Orthorhombic Pb8Sn2SeS5Te4 from first principles

Pb8Sn2SeS5Te4 was derived from Pb4SnSe3Te2 (I4mm; itself made from PbSe by substitution) by replacing 83.3% of the Se by S in an ordered pattern.

How was it computed?
Structure relaxed by r2SCAN in the program VASP. Also run on that structure: the hybrid HSE06 (VASP).

Computing times, on virtual CPUs of a shared AMD EPYC server
Method | k-points | One run
r2SCAN (VASP) | 4×4×4 | not given
r2SCAN (GPAW) | 4×4×4 | 32 min on 8 CPUs
HSE06 (VASP) | 2×2×2 | not given
One run is the wall time to compute the 20-atom cell from scratch, at fixed geometry with those k-points, plus any analysis of its bands, orbitals and charges, which differs between methods.

A machine-learned potential finds that this structure, once disturbed, distorts and gains at least 24 meV per atom. Spin-orbit coupling is left out of the properties listed below, though the crystal holds Pb and Te. The formation energy's elemental references include the S8 molecule.

What does the calculation predict?
Band gap (eV): r2SCAN gives 0.59, HSE06 gives 0.84
Formation energy (eV/atom): r2SCAN gives −0.492
Volume per atom (Å³): r2SCAN gives 30.39
Harmonic-mean electron mass (m_e): r2SCAN gives 0.908

In r2SCAN the gap is nearly direct in this ordered cell; the valence edge is mainly Te p and Pb s. PBEsol in the program VASP disagrees on the band gap, giving 0.10 eV.

What is known of its stability?
At 0 K, the machine-learned potential MACE-MPA-0 finds it unstable, with imaginary vibration at the zone centre (down to 131i cm⁻¹).

Where are the atoms?
The crystal is orthorhombic (Amm2). Its primitive cell in fractional coordinates:
a, b, c = 6.237, 6.237, 15.933 Å; α, β, γ = 101.29°, 90°, 90°
S 0 0.3066 0.6131
S 0.5 0.8069 0.6137
S 0.5 0.4064 0.8129
S 0 0.4957 0.9915
S 0.5 0.996 0.9921
Se 0 0.9054 0.8108
Sn 0 0.9946 0.9892
Sn 0.5 0.4906 0.9813
Te 0 0.1036 0.2071
Te 0.5 0.603 0.2059
Te 0.5 0.2059 0.4118
Te 0 0.7037 0.4075
Pb 0.5 0.0861 0.1723
Pb 0 0.5863 0.1725
Pb 0 0.2047 0.4093
Pb 0.5 0.7029 0.4057
Pb 0.5 0.3039 0.6077
Pb 0 0.8021 0.6042
Pb 0 0.398 0.796
Pb 0.5 0.8976 0.7953